Relaxed structures: InGa3P3As

In InGa3P3As, every P atom was replaced by N or Sb. Each began in the structure of InGa3P3As, and the atoms and the lattice relaxed within its symmetry.

InGa3P3As (P3m1), relaxed in r2SCAN+rVV10 (VASP):
{"group": "P3m1", "cell": {"a": 3.946, "c": 13.058}, "sites": [["As", "1b", "1/3", "2/3", 0.817], ["Ga", "1b", "1/3", "2/3", 0.0047], ["Ga", "1c", "2/3", "1/3", 0.244], ["Ga", "1c", "2/3", "1/3", 0.7522], ["In", "1b", "1/3", "2/3", 0.497], ["P", "1b", "1/3", "2/3", 0.302], ["P", "1c", "2/3", "1/3", 0.0625], ["P", "1c", "2/3", "1/3", 0.5725]]}

InGa3N3As (P3m1), relaxed in PBE (VASP):
{"group": "P3m1", "cell": {"a": 3.494, "c": 11.721}, "sites": [["As", "1b", "1/3", "2/3", 0.8226], ["Ga", "1b", "1/3", "2/3", 0.0368], ["Ga", "1c", "2/3", "1/3", 0.2515], ["Ga", "1c", "2/3", "1/3", 0.7192], ["In", "1b", "1/3", "2/3", 0.4871], ["N", "1b", "1/3", "2/3", 0.2986], ["N", "1c", "2/3", "1/3", 0.0821], ["N", "1c", "2/3", "1/3", 0.554]]}

InGa3N3As (P3m1), relaxed in r2SCAN+rVV10 (VASP):
{"group": "P3m1", "cell": {"a": 3.453, "c": 11.518}, "sites": [["As", "1b", "1/3", "2/3", 0.8226], ["Ga", "1b", "1/3", "2/3", 0.0352], ["Ga", "1c", "2/3", "1/3", 0.2512], ["Ga", "1c", "2/3", "1/3", 0.7212], ["In", "1b", "1/3", "2/3", 0.4878], ["N", "1b", "1/3", "2/3", 0.2982], ["N", "1c", "2/3", "1/3", 0.0813], ["N", "1c", "2/3", "1/3", 0.5545]]}

InGa3N3As (P3m1), relaxed in LDA (SIESTA):
{"group": "P3m1", "cell": {"a": 3.428, "c": 11.535}, "sites": [["As", "1b", "1/3", "2/3", 0.8242], ["Ga", "1b", "1/3", "2/3", 0.0377], ["Ga", "1c", "2/3", "1/3", 0.2515], ["Ga", "1c", "2/3", "1/3", 0.7192], ["In", "1b", "1/3", "2/3", 0.486], ["N", "1b", "1/3", "2/3", 0.2975], ["N", "1c", "2/3", "1/3", 0.082], ["N", "1c", "2/3", "1/3", 0.5538]]}

InGa3Sb3As (P3m1), relaxed in PBE (VASP):
{"group": "P3m1", "cell": {"a": 4.376, "c": 14.483}, "sites": [["As", "1b", "1/3", "2/3", 0.8169], ["Ga", "1b", "1/3", "2/3", 0.9906], ["Ga", "1c", "2/3", "1/3", 0.2402], ["Ga", "1c", "2/3", "1/3", 0.7667], ["In", "1b", "1/3", "2/3", 0.5004], ["Sb", "1b", "1/3", "2/3", 0.3031], ["Sb", "1c", "2/3", "1/3", 0.054], ["Sb", "1c", "2/3", "1/3", 0.5802]]}

InGa3Sb3As (P3m1), relaxed in r2SCAN+rVV10 (VASP):
{"group": "P3m1", "cell": {"a": 4.298, "c": 14.265}, "sites": [["As", "1b", "1/3", "2/3", 0.8169], ["Ga", "1b", "1/3", "2/3", 0.9902], ["Ga", "1c", "2/3", "1/3", 0.2399], ["Ga", "1c", "2/3", "1/3", 0.767], ["In", "1b", "1/3", "2/3", 0.5], ["Sb", "1b", "1/3", "2/3", 0.303], ["Sb", "1c", "2/3", "1/3", 0.054], ["Sb", "1c", "2/3", "1/3", 0.5811]]}

InGa3Sb3As (P3m1), relaxed in LDA (SIESTA):
{"group": "P3m1", "cell": {"a": 4.284, "c": 14.181}, "sites": [["As", "1b", "1/3", "2/3", 0.8164], ["Ga", "1b", "1/3", "2/3", 0.9906], ["Ga", "1c", "2/3", "1/3", 0.2401], ["Ga", "1c", "2/3", "1/3", 0.7671], ["In", "1b", "1/3", "2/3", 0.4999], ["Sb", "1b", "1/3", "2/3", 0.3032], ["Sb", "1c", "2/3", "1/3", 0.054], ["Sb", "1c", "2/3", "1/3", 0.5806]]}
